Relaxed structures: HfMoSe5

In HfMoSe5 at 2.5 GPa, every Hf atom was replaced by V or Zr. Each began in the structure of HfMoSe5, and the atoms and the lattice relaxed at 2.5 GPa within its symmetry.

VMoSe5 (Pm), at 2.5 GPa, spin-polarized, relaxed in PBE (doubtful: the cells may differ in a second way, such as a distortion that only some of them made, so their differences needn't come from the stated change):
{"group": "Pm", "cell": {"a": 9.738, "b": 3.341, "c": 10.157, "beta": 107.97}, "sites": [["Mo", "1a", 0.0287, 0, 0.2237], ["Mo", "1a", 0.4684, 0, 0.5433], ["Se", "1a", 0.2101, 0, 0.4443], ["Se", "1a", 0.2427, 0, 0.9148], ["Se", "1a", 0.247, 0, 0.1478], ["Se", "1a", 0.5052, 0, 0.3258], ["Se", "1a", 0.7314, 0, 0.6596], ["Se", "1a", 0.9047, 0, 0.9684], ["Se", "1b", 0.0407, 0.5, 0.6237], ["Se", "1b", 0.4422, 0.5, 0.7309], ["Se", "1b", 0.6189, 0.5, 0.033], ["Se", "1b", 0.8572, 0.5, 0.2577], ["V", "1a", 0.6348, 0, 0.8613], ["V", "1a", 0.994, 0, 0.7658]]}

ZrMoSe5 (Pm), at 2.5 GPa, relaxed in PBE (doubtful: the cells may differ in a second way, such as a distortion that only some of them made, so their differences needn't come from the stated change):
{"group": "Pm", "cell": {"a": 9.149, "b": 3.672, "c": 10.981, "beta": 107.57}, "sites": [["Mo", "1a", 0.0427, 0, 0.2104], ["Mo", "1a", 0.4418, 0, 0.5579], ["Se", "1a", 0.1853, 0, 0.4314], ["Se", "1a", 0.2901, 0, 0.1725], ["Se", "1a", 0.3028, 0, 0.9012], ["Se", "1a", 0.5138, 0, 0.3618], ["Se", "1a", 0.7166, 0, 0.6754], ["Se", "1a", 0.9207, 0, 0.9712], ["Se", "1b", 0.009, 0.5, 0.6024], ["Se", "1b", 0.3969, 0.5, 0.6997], ["Se", "1b", 0.6148, 0.5, 0.0492], ["Se", "1b", 0.8734, 0.5, 0.2318], ["Zr", "1a", 0.0242, 0, 0.7668], ["Zr", "1a", 0.5938, 0, 0.8683]]}
